Relaxed structures: Co11Pd3

Biaxial strain was applied to Co11Pd3 in the (0001) plane. Positive strain is tensile. The atoms and the rest of the lattice relaxed, so that the only stress is the imposed one.

Co11Pd3 (P3m1), -2.4% biaxial strain in the (0001) plane, spin-polarized, relaxed in PBEsol (Quantum ESPRESSO):
{"group": "P3m1", "cell": {"a": 2.495, "c": 28.903}, "sites": [["Co", "1b", "1/3", "2/3", 0.0315], ["Co", "1b", "1/3", "2/3", 0.3182], ["Co", "1b", "1/3", "2/3", 0.4717], ["Co", "1b", "1/3", "2/3", 0.6079], ["Co", "1b", "1/3", "2/3", 0.8948], ["Co", "1c", "2/3", "1/3", 0.0985], ["Co", "1c", "2/3", "1/3", 0.2521], ["Co", "1c", "2/3", "1/3", 0.5384], ["Co", "1c", "2/3", "1/3", 0.6746], ["Co", "1c", "2/3", "1/3", 0.8278], ["Co", "1c", "2/3", "1/3", 0.9631], ["Pd", "1b", "1/3", "2/3", 0.1753], ["Pd", "1b", "1/3", "2/3", 0.7512], ["Pd", "1c", "2/3", "1/3", 0.395]]}

Co11Pd3 (P3m1), -1.2% biaxial strain in the (0001) plane, spin-polarized, relaxed in PBEsol (Quantum ESPRESSO):
{"group": "P3m1", "cell": {"a": 2.526, "c": 28.669}, "sites": [["Co", "1b", "1/3", "2/3", 0.0315], ["Co", "1b", "1/3", "2/3", 0.3181], ["Co", "1b", "1/3", "2/3", 0.4717], ["Co", "1b", "1/3", "2/3", 0.608], ["Co", "1b", "1/3", "2/3", 0.8947], ["Co", "1c", "2/3", "1/3", 0.0986], ["Co", "1c", "2/3", "1/3", 0.252], ["Co", "1c", "2/3", "1/3", 0.5385], ["Co", "1c", "2/3", "1/3", 0.6747], ["Co", "1c", "2/3", "1/3", 0.8277], ["Co", "1c", "2/3", "1/3", 0.9631], ["Pd", "1b", "1/3", "2/3", 0.1752], ["Pd", "1b", "1/3", "2/3", 0.7512], ["Pd", "1c", "2/3", "1/3", 0.395]]}

Co11Pd3 (P3m1), +1.2% biaxial strain in the (0001) plane, spin-polarized, relaxed in PBEsol (Quantum ESPRESSO):
{"group": "P3m1", "cell": {"a": 2.587, "c": 28.239}, "sites": [["Co", "1b", "1/3", "2/3", 0.0318], ["Co", "1b", "1/3", "2/3", 0.3181], ["Co", "1b", "1/3", "2/3", 0.4714], ["Co", "1b", "1/3", "2/3", 0.6079], ["Co", "1b", "1/3", "2/3", 0.8947], ["Co", "1c", "2/3", "1/3", 0.0988], ["Co", "1c", "2/3", "1/3", 0.252], ["Co", "1c", "2/3", "1/3", 0.5383], ["Co", "1c", "2/3", "1/3", 0.6748], ["Co", "1c", "2/3", "1/3", 0.8277], ["Co", "1c", "2/3", "1/3", 0.9632], ["Pd", "1b", "1/3", "2/3", 0.1753], ["Pd", "1b", "1/3", "2/3", 0.7512], ["Pd", "1c", "2/3", "1/3", 0.3949]]}

Co11Pd3 (P3m1), +2.4% biaxial strain in the (0001) plane, spin-polarized, relaxed in PBEsol (Quantum ESPRESSO):
{"group": "P3m1", "cell": {"a": 2.618, "c": 28.015}, "sites": [["Co", "1b", "1/3", "2/3", 0.032], ["Co", "1b", "1/3", "2/3", 0.3182], ["Co", "1b", "1/3", "2/3", 0.4713], ["Co", "1b", "1/3", "2/3", 0.6078], ["Co", "1b", "1/3", "2/3", 0.8947], ["Co", "1c", "2/3", "1/3", 0.099], ["Co", "1c", "2/3", "1/3", 0.2521], ["Co", "1c", "2/3", "1/3", 0.5381], ["Co", "1c", "2/3", "1/3", 0.6747], ["Co", "1c", "2/3", "1/3", 0.8276], ["Co", "1c", "2/3", "1/3", 0.9633], ["Pd", "1b", "1/3", "2/3", 0.1754], ["Pd", "1b", "1/3", "2/3", 0.7511], ["Pd", "1c", "2/3", "1/3", 0.3949]]}

Co11Pd3 (P3m1), +2.4% biaxial strain in the (0001) plane, other dimensions held, spin-polarized, relaxed in PBEsol (Quantum ESPRESSO):
{"group": "P3m1", "cell": {"a": 2.618, "c": 28.453}, "sites": [["Co", "1b", "1/3", "2/3", 0.0318], ["Co", "1b", "1/3", "2/3", 0.318], ["Co", "1b", "1/3", "2/3", 0.4715], ["Co", "1b", "1/3", "2/3", 0.6081], ["Co", "1b", "1/3", "2/3", 0.8946], ["Co", "1c", "2/3", "1/3", 0.0988], ["Co", "1c", "2/3", "1/3", 0.2521], ["Co", "1c", "2/3", "1/3", 0.5382], ["Co", "1c", "2/3", "1/3", 0.6748], ["Co", "1c", "2/3", "1/3", 0.8277], ["Co", "1c", "2/3", "1/3", 0.9632], ["Pd", "1b", "1/3", "2/3", 0.1753], ["Pd", "1b", "1/3", "2/3", 0.7512], ["Pd", "1c", "2/3", "1/3", 0.3949]]}
